Computed properties of CaZrB4 (P6/mmm)

This crystal was modelled from CaScB4 (P6/mmm) by replacing Sc by Zr.

We optimised the atoms and lattice with plane-wave r2SCAN in our DFT code, keeping the symmetry. For comparison we relaxed it with the hybrid HSE06 (our DFT code).

Computing times, on virtual CPUs of a shared AMD EPYC server
Method | k-points | One run
r2SCAN (our DFT code) | 13×13×5 | 21 s on 1 CPU
revTPSS (VASP) | 13×13×5 | not given
HSE06 (our DFT code) | 11×11×4 | 33 s on 2 CPUs
HSEsol+SOC (our DFT code) | 11×11×4 | 54 s on 8 CPUs
RPA@r2SCAN (VASP) | n/a | not given
One run is the wall time to compute the 6-atom cell from scratch, at fixed geometry with those k-points, plus any analysis of its bands, orbitals and charges, which differs between methods. The RPA's time for a cell covers about twenty starts of its program, on the primitive cell and several k-meshes, which count as one run.

The plasma energy is the unscreened one, from the bands' slopes on the Fermi surface, which was sampled on a fine grid of its own, and not on the k-mesh. It is not the plasmon's energy, which is shifted by transitions between bands. Among metals that have been measured, Drude fits to optical data mostly come within 10% of such values for simple and noble metals. They are up to about 40% lower for transition metals and their compounds, and lower still for strongly correlated ones. The mean over directions is a root mean square. The resistivity is only the part that phonons cause in a perfect, ordered crystal, by the Boltzmann equation with harmonic phonons and no thermal expansion. ABINIT's is scaled to our DFT code's PBEsol plasma energy. In tests, half of 74 compounds measured 1.1 to 2 times r2SCAN's value, or 1.2 to 2.1 times PBEsol's, in part from their defects. A quarter measured more, carbides often several times as much, and a few about a third less than was computed. The mean over directions is the inverse of the mean conductivity, and is near a polycrystal's value. HSE06 tends to make a metal's bands too wide and its moments too large, so a GGA is often nearer to measurement.

Property | r2SCAN | HSE06
Formation energy (eV/atom) | −0.646 | −0.612
Volume per atom (Å³) | 11.22 | 11.13
Resistivity from phonons at 300 K (mean over directions), in μΩ cm | 16.8 | n/a
Drude plasma energy (mean over directions), in eV | 4.31 | n/a

It has no band gap in r2SCAN, and the states at the Fermi level are mainly B p and Zr d. It has none in HSE06 or HSEsol+SOC either.

At 0 K, r2SCAN finds no imaginary vibration in a supercell of 300 atoms. The RPA's numerical error is about 5 meV per atom in a crystal with a clear gap and 15 in one without, or at times three times that, so it doesn't resolve smaller differences. In RPA@r2SCAN (VASP), at the r2SCAN geometry, this crystal's formation energy from the elements is −0.607 eV/atom.

The crystal is hexagonal (P6/mmm). Its primitive cell in extended XYZ format, in Å:
6
Lattice="3.1991 0 0 -1.5996 2.7705 0 0 0 7.5948" pbc="T T T"
B 0 1.847 2.059
B 1.6 0.924 5.536
B 1.6 0.924 2.059
B 0 1.847 5.536
Ca 0 0 0
Zr 0 0 3.797